Relaxed structures: InBa2NbO6

Hydrostatic pressure was applied to InBa2NbO6. The atoms and the lattice relaxed at each pressure.

InBa2NbO6 (P4/mmm), unstable to distortion according to a learned potential, relaxed in r2SCAN (VASP):
{"group": "P4/mmm", "cell": {"a": 4.143, "c": 8.433}, "sites": [["Ba", "2h", 0.5, 0.5, 0.2678], ["In", "1b", 0, 0, 0.5], ["Nb", "1a", 0, 0, 0], ["O", "2e", 0, 0.5, 0.5], ["O", "2f", 0, 0.5, 0], ["O", "2g", 0, 0, 0.2287]]}

InBa2NbO6 (P4/mmm), at 1.5 GPa, relaxed in r2SCAN (VASP):
{"group": "P4/mmm", "cell": {"a": 4.131, "c": 8.398}, "sites": [["Ba", "2h", 0.5, 0.5, 0.2678], ["In", "1b", 0, 0, 0.5], ["Nb", "1a", 0, 0, 0], ["O", "2e", 0, 0.5, 0.5], ["O", "2f", 0, 0.5, 0], ["O", "2g", 0, 0, 0.2293]]}

InBa2NbO6 (P4/mmm), at 1.5 GPa, relaxed in PBEsol (GPAW):
{"group": "P4/mmm", "cell": {"a": 4.111, "c": 8.353}, "sites": [["Ba", "2h", 0.5, 0.5, 0.2672], ["In", "1b", 0, 0, 0.5], ["Nb", "1a", 0, 0, 0], ["O", "2e", 0, 0.5, 0.5], ["O", "2f", 0, 0.5, 0], ["O", "2g", 0, 0, 0.2297]]}

InBa2NbO6 (P4/mmm), at 3 GPa, relaxed in r2SCAN (VASP):
{"group": "P4/mmm", "cell": {"a": 4.12, "c": 8.366}, "sites": [["Ba", "2h", 0.5, 0.5, 0.2679], ["In", "1b", 0, 0, 0.5], ["Nb", "1a", 0, 0, 0], ["O", "2e", 0, 0.5, 0.5], ["O", "2f", 0, 0.5, 0], ["O", "2g", 0, 0, 0.2298]]}

InBa2NbO6 (P4/mmm), at 3 GPa, relaxed in PBEsol (GPAW):
{"group": "P4/mmm", "cell": {"a": 4.099, "c": 8.319}, "sites": [["Ba", "2h", 0.5, 0.5, 0.2668], ["In", "1b", 0, 0, 0.5], ["Nb", "1a", 0, 0, 0], ["O", "2e", 0, 0.5, 0.5], ["O", "2f", 0, 0.5, 0], ["O", "2g", 0, 0, 0.2303]]}

InBa2NbO6 (P4/mmm), at 4.5 GPa, relaxed in r2SCAN (VASP):
{"group": "P4/mmm", "cell": {"a": 4.109, "c": 8.335}, "sites": [["Ba", "2h", 0.5, 0.5, 0.2679], ["In", "1b", 0, 0, 0.5], ["Nb", "1a", 0, 0, 0], ["O", "2e", 0, 0.5, 0.5], ["O", "2f", 0, 0.5, 0], ["O", "2g", 0, 0, 0.2303]]}

InBa2NbO6 (P4/mmm), at 4.5 GPa, relaxed in PBEsol (GPAW):
{"group": "P4/mmm", "cell": {"a": 4.087, "c": 8.287}, "sites": [["Ba", "2h", 0.5, 0.5, 0.2665], ["In", "1b", 0, 0, 0.5], ["Nb", "1a", 0, 0, 0], ["O", "2e", 0, 0.5, 0.5], ["O", "2f", 0, 0.5, 0], ["O", "2g", 0, 0, 0.2309]]}
